Relaxed structures: IrPt3Si4

Biaxial strain was applied to IrPt3Si4 in the (010) plane. Positive strain is tensile. Indices refer to the conventional cell of the ordered crystal (Pm). The atoms and the rest of the lattice relaxed, so that the only stress is the imposed one.

IrPt3Si4 (Pm), relaxed in r2SCAN (VASP):
{"group": "Pm", "cell": {"a": 5.511, "b": 3.595, "c": 5.988, "beta": 90.37}, "sites": [["Ir", "1b", 0.4968, 0.5, 0.3035], ["Pt", "1a", 0.0062, 0, 0.8045], ["Pt", "1a", 0.5044, 0, 0.6944], ["Pt", "1b", 0.9971, 0.5, 0.1961], ["Si", "1a", 0.3297, 0, 0.0857], ["Si", "1a", 0.8113, 0, 0.4128], ["Si", "1b", 0.1827, 0.5, 0.5796], ["Si", "1b", 0.6718, 0.5, 0.9235]]}

IrPt3Si4 (Pm), -2.4% biaxial strain in the (010) plane, relaxed in r2SCAN (VASP):
{"group": "Pm", "cell": {"a": 5.379, "b": 3.692, "c": 5.845, "beta": 90.37}, "sites": [["Ir", "1b", 0.4999, 0.5, 0.3042], ["Pt", "1a", 0.0028, 0, 0.8054], ["Pt", "1a", 0.5015, 0, 0.6931], ["Pt", "1b", 0.0001, 0.5, 0.1957], ["Si", "1a", 0.3321, 0, 0.0921], ["Si", "1a", 0.8138, 0, 0.4062], ["Si", "1b", 0.1805, 0.5, 0.5863], ["Si", "1b", 0.6692, 0.5, 0.9169]]}

IrPt3Si4 (Pm), -2.4% biaxial strain in the (010) plane, relaxed in PBE (VASP):
{"group": "Pm", "cell": {"a": 5.414, "b": 3.717, "c": 5.875, "beta": 90.36}, "sites": [["Ir", "1b", 0.5002, 0.5, 0.3048], ["Pt", "1a", 0.0025, 0, 0.806], ["Pt", "1a", 0.5012, 0, 0.6926], ["Pt", "1b", 0.0007, 0.5, 0.195], ["Si", "1a", 0.3319, 0, 0.0934], ["Si", "1a", 0.8135, 0, 0.405], ["Si", "1b", 0.1806, 0.5, 0.5873], ["Si", "1b", 0.6694, 0.5, 0.916]]}

IrPt3Si4 (Pm), -1.2% biaxial strain in the (010) plane, relaxed in r2SCAN (VASP):
{"group": "Pm", "cell": {"a": 5.445, "b": 3.644, "c": 5.917, "beta": 90.37}, "sites": [["Ir", "1b", 0.4983, 0.5, 0.3038], ["Pt", "1a", 0.0045, 0, 0.805], ["Pt", "1a", 0.5029, 0, 0.6936], ["Pt", "1b", 0.9986, 0.5, 0.1959], ["Si", "1a", 0.3309, 0, 0.0888], ["Si", "1a", 0.8126, 0, 0.4097], ["Si", "1b", 0.1817, 0.5, 0.5828], ["Si", "1b", 0.6705, 0.5, 0.9203]]}

IrPt3Si4 (Pm), -1.2% biaxial strain in the (010) plane, relaxed in PBE (VASP):
{"group": "Pm", "cell": {"a": 5.48, "b": 3.667, "c": 5.948, "beta": 90.36}, "sites": [["Ir", "1b", 0.4987, 0.5, 0.3044], ["Pt", "1a", 0.0042, 0, 0.8056], ["Pt", "1a", 0.5026, 0, 0.6933], ["Pt", "1b", 0.9992, 0.5, 0.1951], ["Si", "1a", 0.3306, 0, 0.0899], ["Si", "1a", 0.8122, 0, 0.4085], ["Si", "1b", 0.1817, 0.5, 0.5837], ["Si", "1b", 0.6708, 0.5, 0.9195]]}

IrPt3Si4 (Pm), +1.2% biaxial strain in the (010) plane, relaxed in r2SCAN (VASP):
{"group": "Pm", "cell": {"a": 5.578, "b": 3.549, "c": 6.061, "beta": 90.37}, "sites": [["Ir", "1b", 0.4953, 0.5, 0.303], ["Pt", "1a", 0.0081, 0, 0.8037], ["Pt", "1a", 0.506, 0, 0.6954], ["Pt", "1b", 0.9955, 0.5, 0.1964], ["Si", "1a", 0.3284, 0, 0.0829], ["Si", "1a", 0.8098, 0, 0.4155], ["Si", "1b", 0.1838, 0.5, 0.5767], ["Si", "1b", 0.6731, 0.5, 0.9264]]}

IrPt3Si4 (Pm), +1.2% biaxial strain in the (010) plane, relaxed in PBE (VASP):
{"group": "Pm", "cell": {"a": 5.614, "b": 3.567, "c": 6.092, "beta": 90.36}, "sites": [["Ir", "1b", 0.4957, 0.5, 0.3035], ["Pt", "1a", 0.0076, 0, 0.804], ["Pt", "1a", 0.5054, 0, 0.6952], ["Pt", "1b", 0.9963, 0.5, 0.1959], ["Si", "1a", 0.3279, 0, 0.0837], ["Si", "1a", 0.8093, 0, 0.4146], ["Si", "1b", 0.184, 0.5, 0.5772], ["Si", "1b", 0.6736, 0.5, 0.9258]]}

IrPt3Si4 (Pm), +2.4% biaxial strain in the (010) plane, relaxed in r2SCAN (VASP):
{"group": "Pm", "cell": {"a": 5.644, "b": 3.5, "c": 6.132, "beta": 90.37}, "sites": [["Ir", "1b", 0.4936, 0.5, 0.3029], ["Pt", "1a", 0.0103, 0, 0.8022], ["Pt", "1a", 0.5078, 0, 0.6969], ["Pt", "1b", 0.9938, 0.5, 0.1965], ["Si", "1a", 0.3271, 0, 0.0803], ["Si", "1a", 0.8084, 0, 0.4181], ["Si", "1b", 0.1847, 0.5, 0.5739], ["Si", "1b", 0.6743, 0.5, 0.9292]]}

IrPt3Si4 (Pm), +2.4% biaxial strain in the (010) plane, relaxed in PBE (VASP):
{"group": "Pm", "cell": {"a": 5.68, "b": 3.516, "c": 6.164, "beta": 90.36}, "sites": [["Ir", "1b", 0.4943, 0.5, 0.3036], ["Pt", "1a", 0.0096, 0, 0.8024], ["Pt", "1a", 0.5071, 0, 0.6968], ["Pt", "1b", 0.9949, 0.5, 0.1958], ["Si", "1a", 0.3265, 0, 0.0809], ["Si", "1a", 0.8079, 0, 0.4175], ["Si", "1b", 0.1848, 0.5, 0.5741], ["Si", "1b", 0.6749, 0.5, 0.929]]}

IrPt3Si4 (Pm), +2.4% biaxial strain in the (010) plane, other dimensions held, relaxed in r2SCAN (VASP):
{"group": "Pm", "cell": {"a": 5.644, "b": 3.595, "c": 6.132, "beta": 90.37}, "sites": [["Ir", "1b", 0.491, 0.5, 0.3016], ["Pt", "1a", 0.0139, 0, 0.8023], ["Pt", "1a", 0.511, 0, 0.6966], ["Pt", "1b", 0.9907, 0.5, 0.1979], ["Si", "1a", 0.3269, 0, 0.0838], ["Si", "1a", 0.8071, 0, 0.4144], ["Si", "1b", 0.1857, 0.5, 0.577], ["Si", "1b", 0.6738, 0.5, 0.9264]]}

IrPt3Si4 (Pm), +2.4% biaxial strain in the (010) plane, other dimensions held, relaxed in PBE (VASP):
{"group": "Pm", "cell": {"a": 5.68, "b": 3.615, "c": 6.164, "beta": 90.36}, "sites": [["Ir", "1b", 0.4914, 0.5, 0.3021], ["Pt", "1a", 0.0135, 0, 0.8028], ["Pt", "1a", 0.5106, 0, 0.6964], ["Pt", "1b", 0.9915, 0.5, 0.1972], ["Si", "1a", 0.3262, 0, 0.0849], ["Si", "1a", 0.8064, 0, 0.4133], ["Si", "1b", 0.1859, 0.5, 0.5776], ["Si", "1b", 0.6744, 0.5, 0.9257]]}
